Relaxed structures: FeRh

The outermost plane of Fe on both faces of a (110) film of FeRh was replaced by Mg or Ti. The film has 8 atoms in its cell. They relaxed, at the in-plane lattice that an earlier step gave it.

A (110) film of FeRh, about 8 Å thick, spin-polarized, relaxed in PBEsol (VASP):
8
Lattice="2.9661 0 0 0 4.1947 0 0 0 19.288" pbc="T T F"
Fe 1.483 0 6.451
Rh 0 2.097 6.605
Rh 0 0 8.573
Fe 1.483 2.097 8.596
Fe 1.483 0 10.692
Rh 0 2.097 10.715
Rh 0 0 12.683
Fe 1.483 2.097 12.837

A (110) film of FeRh, about 8 Å thick, with Mg for the outermost Fe, spin-polarized, relaxed in PBEsol (VASP):
8
Lattice="2.9661 0 0 0 4.1947 0 0 0 19.3959" pbc="T T F"
Mg 1.483 0 6.221
Rh 0 2.097 6.742
Rh 0 0 8.673
Fe 1.483 2.097 8.671
Fe 1.483 0 10.725
Rh 0 2.097 10.723
Rh 0 0 12.654
Mg 1.483 2.097 13.175

A (110) film of FeRh, about 8 Å thick, with Ti for the outermost Fe, spin-polarized, relaxed in PBEsol (VASP):
8
Lattice="2.9661 0 0 0 4.1947 0 0 0 19.3959" pbc="T T F"
Ti 1.483 0 6.388
Rh 0 2.097 6.645
Rh 0 0 8.527
Fe 1.483 2.097 8.736
Fe 1.483 0 10.66
Rh 0 2.097 10.868
Rh 0 0 12.751
Ti 1.483 2.097 13.008
